Relaxed structures: BaPdCuGa2

Films of BaPdCuGa2 with (110) faces were cut to different thicknesses. Each has the bulk's composition, and bare surfaces. Indices refer to the conventional cell of the ordered crystal (Cmme). On the tetragonal axes of the simpler crystal in which Cu and Ga aren't told apart, (110) is of the type {100}. The in-plane lattice was held at the bulk's, and all atoms relaxed.

BaPdCuGa2 (P4/nmm), relaxed in PBEsol:
{"group": "P4/nmm", "origin": 2, "cell": {"a": 4.347, "c": 10.647}, "sites": [["Ba", "2c", 0.25, 0.25, 0.7471], ["Cu", "2c", 0.25, 0.25, 0.3774], ["Ga", "2b", 0.25, 0.75, 0.5], ["Ga", "2c", 0.25, 0.25, 0.1213], ["Pd", "2a", 0.25, 0.75, 0]]}

BaPdCuGa2 (P4/nmm), relaxed in r2SCAN+SOC:
{"group": "P4/nmm", "origin": 2, "cell": {"a": 4.368, "c": 11.101}, "sites": [["Ba", "2c", 0.25, 0.25, 0.7463], ["Cu", "2c", 0.25, 0.25, 0.3875], ["Ga", "2b", 0.25, 0.75, 0.5], ["Ga", "2c", 0.25, 0.25, 0.1137], ["Pd", "2a", 0.25, 0.75, 0]]}

The (110) surface of BaPdCuGa2 (P4/nmm), 4.4 Å film, relaxed in r2SCAN:
10
Lattice="11.1193 0 0 0 4.3677 0 0 0 15.1828" pbc="T T F"
Ba 2.364 0.021 6.181
Ga 9.654 0.021 6.515
Pd 10.886 2.205 6.736
Cu 7.265 0.021 7.04
Ga 6.016 2.205 7.009
Cu 3.854 2.205 8.143
Ga 5.104 0.021 8.174
Pd 0.233 0.021 8.447
Ga 1.465 2.205 8.668
Ba 8.756 2.205 9.001

The (110) surface of BaPdCuGa2 (P4/nmm), 4.4 Å film, relaxed in PBEsol:
10
Lattice="10.6373 0 0 0 4.349 0 0 0 15.1828" pbc="T T F"
Ba 2.282 0.021 6.232
Ga 9.257 0.021 6.441
Pd 10.457 2.195 6.72
Cu 6.913 0.021 6.942
Ga 5.739 2.195 6.911
Cu 3.724 2.195 8.241
Ga 4.898 0.021 8.272
Pd 0.18 0.021 8.463
Ga 1.38 2.195 8.742
Ba 8.356 2.195 8.951

The (110) surface of BaPdCuGa2 (P4/nmm), 6.5 Å film, relaxed in r2SCAN:
15
Lattice="11.1193 0 0 0 4.3677 0 0 0 17.3656" pbc="T T F"
Ba 2.64 0.028 6.35
Ga 9.85 0.028 6.438
Cu 7.04 0.028 6.782
Pd 11.039 2.212 6.757
Ga 5.597 2.212 6.899
Pd 0.156 0.028 8.683
Ga 5.416 0.028 8.683
Ga 1.472 2.212 8.683
Cu 3.919 2.212 8.683
Ba 8.479 2.212 8.683
Ga 5.597 2.212 10.467
Cu 7.04 0.028 10.584
Pd 11.039 2.212 10.609
Ga 9.85 0.028 10.927
Ba 2.64 0.028 11.016

The (110) surface of BaPdCuGa2 (P4/nmm), 6.5 Å film, relaxed in PBEsol:
15
Lattice="10.6373 0 0 0 4.349 0 0 0 17.3656" pbc="T T F"
Ba 2.5 0.028 6.351
Ga 9.356 0.028 6.42
Pd 10.554 2.202 6.73
Cu 6.777 0.028 6.756
Ga 5.401 2.202 6.844
Pd 0.121 0.028 8.683
Ga 5.166 0.028 8.683
Ga 1.412 2.202 8.683
Cu 3.801 2.202 8.683
Ba 8.12 2.202 8.683
Ga 5.401 2.202 10.521
Cu 6.777 0.028 10.609
Pd 10.554 2.202 10.636
Ga 9.356 0.028 10.945
Ba 2.5 0.028 11.014

The (110) surface of BaPdCuGa2 (P4/nmm), 8.7 Å film, relaxed in r2SCAN:
20
Lattice="11.1193 0 0 0 4.3677 0 0 0 19.5485" pbc="T T F"
Ba 2.699 0.035 6.439
Ga 9.789 0.035 6.431
Cu 7.025 0.035 6.746
Pd 10.968 2.219 6.766
Ga 5.632 2.219 6.87
Pd 0.06 0.035 8.686
Ga 1.362 2.219 8.705
Cu 4.043 2.219 8.713
Ba 8.417 2.219 8.693
Ga 5.523 0.035 8.787
Cu 7.077 0.035 10.835
Ga 9.757 0.035 10.844
Ga 5.597 2.219 10.762
Ba 2.703 0.035 10.855
Pd 11.059 2.219 10.862
Ga 5.488 0.035 12.678
Pd 0.151 0.035 12.783
Cu 4.095 2.219 12.802
Ga 1.33 2.219 13.118
Ba 8.421 2.219 13.11

The (110) surface of BaPdCuGa2 (P4/nmm), 8.7 Å film, relaxed in PBEsol:
20
Lattice="10.6373 0 0 0 4.349 0 0 0 19.5485" pbc="T T F"
Ba 2.559 0.035 6.414
Ga 9.324 0.035 6.406
Cu 6.726 0.035 6.663
Ga 5.387 2.209 6.756
Pd 10.509 2.209 6.77
Pd 0.053 0.035 8.677
Ga 5.266 0.035 8.739
Ga 1.356 2.209 8.723
Cu 3.903 2.209 8.717
Ba 8.026 2.209 8.677
Cu 6.734 0.035 10.832
Ga 9.281 0.035 10.825
Ga 5.371 2.209 10.81
Ba 2.611 0.035 10.871
Pd 10.584 2.209 10.872
Pd 0.128 0.035 12.779
Ga 5.25 0.035 12.792
Cu 3.911 2.209 12.886
Ga 1.314 2.209 13.143
Ba 8.078 2.209 13.135

The (110) surface of BaPdCuGa2 (P4/nmm), 10.9 Å film, relaxed in r2SCAN:
25
Lattice="11.1193 0 0 0 4.3677 0 0 0 21.7313" pbc="T T F"
Ba 2.741 0.042 6.335
Ga 9.722 0.042 6.545
Cu 7.09 0.042 6.673
Ga 5.681 2.226 6.671
Pd 10.908 2.226 6.851
Ga 5.445 0.042 8.542
Pd 0.169 0.042 8.639
Cu 4.109 2.226 8.592
Ga 1.48 2.226 8.653
Ba 8.291 2.226 8.861
Ba 2.837 0.042 10.866
Cu 6.435 0.042 10.866
Ga 10.13 0.042 10.866
Pd 0.183 2.226 10.866
Ga 5.397 2.226 10.866
Ba 8.291 2.226 12.87
Pd 0.169 0.042 13.092
Ga 1.48 2.226 13.079
Cu 4.109 2.226 13.139
Ga 5.445 0.042 13.19
Pd 10.908 2.226 14.881
Cu 7.09 0.042 15.058
Ga 5.681 2.226 15.061
Ga 9.722 0.042 15.186
Ba 2.741 0.042 15.397

The (110) surface of BaPdCuGa2 (P4/nmm), 10.9 Å film, relaxed in PBEsol:
25
Lattice="10.6373 0 0 0 4.349 0 0 0 21.7313" pbc="T T F"
Ba 2.568 0.042 6.364
Ga 9.311 0.042 6.482
Cu 6.749 0.042 6.625
Ga 5.409 2.216 6.651
Pd 10.49 2.216 6.832
Ga 5.237 0.042 8.608
Cu 3.95 2.216 8.646
Pd 0.107 0.042 8.69
Ga 1.422 2.216 8.716
Ba 7.957 2.216 8.764
Ba 2.722 0.042 10.866
Cu 6.466 0.042 10.866
Ga 9.448 0.042 10.866
Pd 0.054 2.216 10.866
Ga 5.255 2.216 10.866
Pd 0.107 0.042 13.042
Ga 1.422 2.217 13.015
Ba 7.957 2.217 12.968
Ga 5.237 0.042 13.123
Cu 3.95 2.217 13.086
Pd 10.49 2.217 14.899
Cu 6.749 0.042 15.106
Ga 5.409 2.217 15.08
Ga 9.311 0.042 15.249
Ba 2.568 0.042 15.367

The (110) surface of BaPdCuGa2 (P4/nmm), 10.9 Å film, relaxed in r2SCAN+SOC:
25
Lattice="11.1168 0 0 0 4.3673 0 0 0 21.7313" pbc="T T F"
Ba 2.737 0.042 6.336
Ga 9.719 0.042 6.545
Cu 7.09 0.042 6.677
Ga 5.68 2.226 6.678
Pd 10.905 2.226 6.851
Ga 5.445 0.042 8.544
Pd 0.167 0.042 8.64
Cu 4.104 2.226 8.594
Ga 1.478 2.226 8.654
Ba 8.294 2.226 8.861
Ba 2.836 0.042 10.866
Cu 6.436 0.042 10.866
Ga 10.126 0.042 10.866
Pd 0.182 2.226 10.866
Ga 5.402 2.226 10.866
Ba 8.294 2.226 12.87
Pd 0.167 0.042 13.091
Ga 1.478 2.226 13.077
Cu 4.104 2.226 13.138
Ga 5.445 0.042 13.188
Pd 10.905 2.226 14.881
Cu 7.09 0.042 15.054
Ga 5.68 2.226 15.053
Ga 9.719 0.042 15.187
Ba 2.737 0.042 15.396
